Relaxed structures: ZrTiGe

In ZrTiGe, one Ti atom in 10 was replaced by Hf or W. All runs used one cell of 30 atoms, in which the atoms and the lattice relaxed.

ZrTiGe (I4/mmm), relaxed in PBEsol:
{"group": "I4/mmm", "cell": {"a": 3.767, "c": 14.853}, "sites": [["Ge", "4e", 0, 0, 0.3691], ["Ti", "4c", 0, 0.5, 0], ["Zr", "4e", 0, 0, 0.1792]]}

ZrTiGe (I4/mmm), relaxed in HSE06:
{"group": "I4/mmm", "cell": {"a": 3.803, "c": 14.9}, "sites": [["Ge", "4e", 0, 0, 0.3699], ["Ti", "4c", 0, 0.5, 0], ["Zr", "4e", 0, 0, 0.1785]]}

Hf substituting for Ti in ZrTiGe (I4/mmm), 1 in 10, relaxed in r2SCAN:
{"group": "C2/m", "cell": {"a": 12.041, "b": 14.986, "c": 8.525, "beta": 134.6}, "sites": [["Ge", "4g", 0, 0.1307, 0], ["Ge", "8j", 0.0996, 0.3694, 0.3992], ["Ge", "8j", 0.2027, 0.1321, 0.805], ["Hf", "2c", 0, 0, 0.5], ["Ti", "2d", 0, 0.5, 0.5], ["Ti", "4i", 0.102, 0.5, 0.9], ["Ti", "4i", 0.1061, 0, 0.9135], ["Ti", "4i", 0.1908, 0.5, 0.289], ["Ti", "4i", 0.1985, 0, 0.3047], ["Zr", "4g", 0, 0.3208, 0], ["Zr", "8j", 0.1001, 0.1786, 0.4008], ["Zr", "8j", 0.1995, 0.3217, 0.7973]]}

Hf substituting for Ti in ZrTiGe (I4/mmm), 1 in 10, relaxed in PBEsol:
{"group": "C2/m", "cell": {"a": 11.889, "b": 14.897, "c": 8.418, "beta": 134.5}, "sites": [["Ge", "4h", 0, 0.369, 0.5], ["Ge", "8j", 0.0997, 0.131, 0.8991], ["Ge", "8j", 0.2029, 0.3674, 0.3052], ["Hf", "2b", 0, 0.5, 0], ["Ti", "2a", 0, 0, 0], ["Ti", "4i", 0.1017, 0, 0.3998], ["Ti", "4i", 0.1059, 0.5, 0.4127], ["Ti", "4i", 0.1915, 0, 0.7895], ["Ti", "4i", 0.199, 0.5, 0.8044], ["Zr", "4h", 0, 0.1799, 0.5], ["Zr", "8j", 0.1001, 0.3206, 0.9008], ["Zr", "8j", 0.1995, 0.179, 0.2974]]}

Hf substituting for Ti in ZrTiGe (I4/mmm), 1 in 10, relaxed in HSE06:
{"group": "C2/m", "cell": {"a": 11.999, "b": 14.951, "c": 8.495, "beta": 134.43}, "sites": [["Ge", "4g", 0, 0.1304, 0], ["Ge", "8j", 0.0995, 0.3695, 0.3992], ["Ge", "8j", 0.2029, 0.1317, 0.8052], ["Hf", "2c", 0, 0, 0.5], ["Ti", "2d", 0, 0.5, 0.5], ["Ti", "4i", 0.1028, 0.5, 0.9013], ["Ti", "4i", 0.1091, 0, 0.9183], ["Ti", "4i", 0.1892, 0.5, 0.2895], ["Ti", "4i", 0.1972, 0, 0.3059], ["Zr", "4g", 0, 0.3207, 0], ["Zr", "8j", 0.0998, 0.1786, 0.4006], ["Zr", "8j", 0.1993, 0.3216, 0.7967]]}

W substituting for Ti in ZrTiGe (I4/mmm), 1 in 10, relaxed in r2SCAN:
{"group": "C2/m", "cell": {"a": 12.054, "b": 14.898, "c": 8.522, "beta": 134.97}, "sites": [["Ge", "4h", 0, 0.3705, 0.5], ["Ge", "8j", 0.1002, 0.1313, 0.8999], ["Ge", "8j", 0.201, 0.3698, 0.3016], ["Ti", "2b", 0, 0.5, 0], ["Ti", "4i", 0.0963, 0.5, 0.3922], ["Ti", "4i", 0.0969, 0, 0.3912], ["Ti", "4i", 0.2012, 0, 0.8009], ["Ti", "4i", 0.207, 0.5, 0.801], ["W", "2a", 0, 0, 0], ["Zr", "4h", 0, 0.1783, 0.5], ["Zr", "8j", 0.0997, 0.3219, 0.8998], ["Zr", "8j", 0.1993, 0.1781, 0.2991]]}

W substituting for Ti in ZrTiGe (I4/mmm), 1 in 10, relaxed in PBEsol:
{"group": "C2/m", "cell": {"a": 11.91, "b": 14.8, "c": 8.423, "beta": 134.88}, "sites": [["Ge", "4h", 0, 0.3699, 0.5], ["Ge", "8j", 0.1004, 0.1317, 0.8999], ["Ge", "8j", 0.201, 0.3694, 0.3013], ["Ti", "2b", 0, 0.5, 0], ["Ti", "4i", 0.0976, 0, 0.3933], ["Ti", "4i", 0.0976, 0.5, 0.3946], ["Ti", "4i", 0.201, 0, 0.8017], ["Ti", "4i", 0.2053, 0.5, 0.8006], ["W", "2a", 0, 0, 0], ["Zr", "4h", 0, 0.179, 0.5], ["Zr", "8j", 0.0994, 0.3212, 0.8996], ["Zr", "8j", 0.1993, 0.1786, 0.2991]]}

W substituting for Ti in ZrTiGe (I4/mmm), 1 in 10, relaxed in HSE06:
{"group": "C2/m", "cell": {"a": 12.016, "b": 14.863, "c": 8.5, "beta": 134.97}, "sites": [["Ge", "4g", 0, 0.1288, 0], ["Ge", "8j", 0.1003, 0.369, 0.4], ["Ge", "8j", 0.2011, 0.13, 0.8016], ["Ti", "2c", 0, 0, 0.5], ["Ti", "4i", 0.0947, 0.5, 0.8891], ["Ti", "4i", 0.0951, 0, 0.8887], ["Ti", "4i", 0.2028, 0.5, 0.3017], ["Ti", "4i", 0.2076, 0, 0.299], ["W", "2d", 0, 0.5, 0.5], ["Zr", "4g", 0, 0.3214, 0], ["Zr", "8j", 0.0999, 0.1782, 0.3998], ["Zr", "8j", 0.1994, 0.3218, 0.7997]]}
